Computed properties of Na2PbSnCl6 (R3)

This crystal was built from Na2SrSnCl6 (R3) by replacing Sr by Pb.

HSE06: hybrid DFT (our DFT code), gave the structure
r2SCAN: meta-GGA DFT (our DFT code), relaxed for itself
B3LYP+SOC: hybrid DFT (our DFT code), relaxed for itself

Computing times, on virtual CPUs of a shared AMD EPYC server
Method | k-points | One run
HSE06 (our DFT code) | 3×3×3 | 92 s on 1 CPU
r2SCAN (our DFT code) | 5×5×5 | 93 s on 1 CPU
r2SCAN+rVV10 (our DFT code) | 5×5×5 | 42 s on 2 CPUs
TASK (VASP) | 5×5×5 | not given
B3LYP+SOC (our DFT code) | 2×2×2 | 2.9 min on 2 CPUs
HSE06+BSE (VASP) | 4×4×4 | not given
One run is the wall time to compute the 10-atom cell from scratch, at fixed geometry with those k-points, plus any analysis of its bands, orbitals and charges, which differs between methods. Semilocal runs correct the energies, forces and stresses of HSE06 (our DFT code) and B3LYP+SOC (our DFT code) for a coarse k-mesh, and a single run's time leaves them out. The time of a method with +BSE in its name includes its semilocal bands and screening, but not the run whose gap it borrows.

B3LYP is a global hybrid with parameters that were fitted to molecules.

data_Na2PbSnCl6
_symmetry_space_group_name_H-M 'R3'
_symmetry_Int_Tables_number 146
_cell_length_a 7.335
_cell_length_b 7.335
_cell_length_c 19.097
_cell_angle_alpha 90
_cell_angle_beta 90
_cell_angle_gamma 120
loop_
_atom_site_label
_atom_site_fract_x
_atom_site_fract_y
_atom_site_fract_z
Na1 0 0 0.9992
Na2 0 0 0.4954
Cl1 0.0256 0.3003 0.1012
Cl2 0.0398 0.644 0.2699
Pb1 0 0 0.1942
Sn1 0 0 0.6917

Na has 6 Cl at 2.76 to 2.92 Å; Sn has 6 Cl at 2.68 to 3.12 Å; Pb has 6 Cl at 2.76 to 3.12 Å.

Band gap (eV): HSE06 gives 4.18, r2SCAN gives 3.73, B3LYP+SOC gives 4.10
Formation energy (eV/atom): HSE06 gives −1.457, r2SCAN gives −1.584
Volume per atom (Å³): HSE06 gives 29.66, r2SCAN gives 28.67, B3LYP+SOC gives 31.52
Bulk modulus (GPa): B3LYP+SOC gives 8
Harmonic-mean electron mass (m_e): r2SCAN gives 1.135
Harmonic-mean hole mass (m_e): r2SCAN gives 1.58

In HSE06 the gap is indirect. Local-orbital PBEsol+D3 in the program SIESTA disagrees on the harmonic-mean hole mass, giving 2.48 m_e. PBEsol in our DFT code disagrees on the harmonic-mean hole mass, giving 1.07 m_e. Excitons were added by the Bethe-Salpeter equation (HSE06+BSE, in VASP), on PBEsol bands moved rigidly to the gap of HSE06. In tests, such excitons' binding energies lay up to 35% above those of published calculations. The ions are held still. In a polar crystal their screening weakens the real binding, at times severalfold if it is well under 1 eV. The equation's k-mesh and limited bands can put its refractive index 5% off, or 10% near the absorption edge. HSE06's gap is often 1 to 3 eV too narrow in a wide-gap crystal, and about 1 eV in a thin film, which puts the excitons too low by as much, and an index up to 15% too high. In HSE06+BSE, the lowest direct exciton's binding energy is 0.78 eV, the lowest bright exciton's energy is 3.47 eV and the mean refractive index at 589 nm is 2.21. The binding energy counts from the smallest direct gap, and that exciton is bright.

At 0 K, HSE06 finds no imaginary vibration at the zone centre.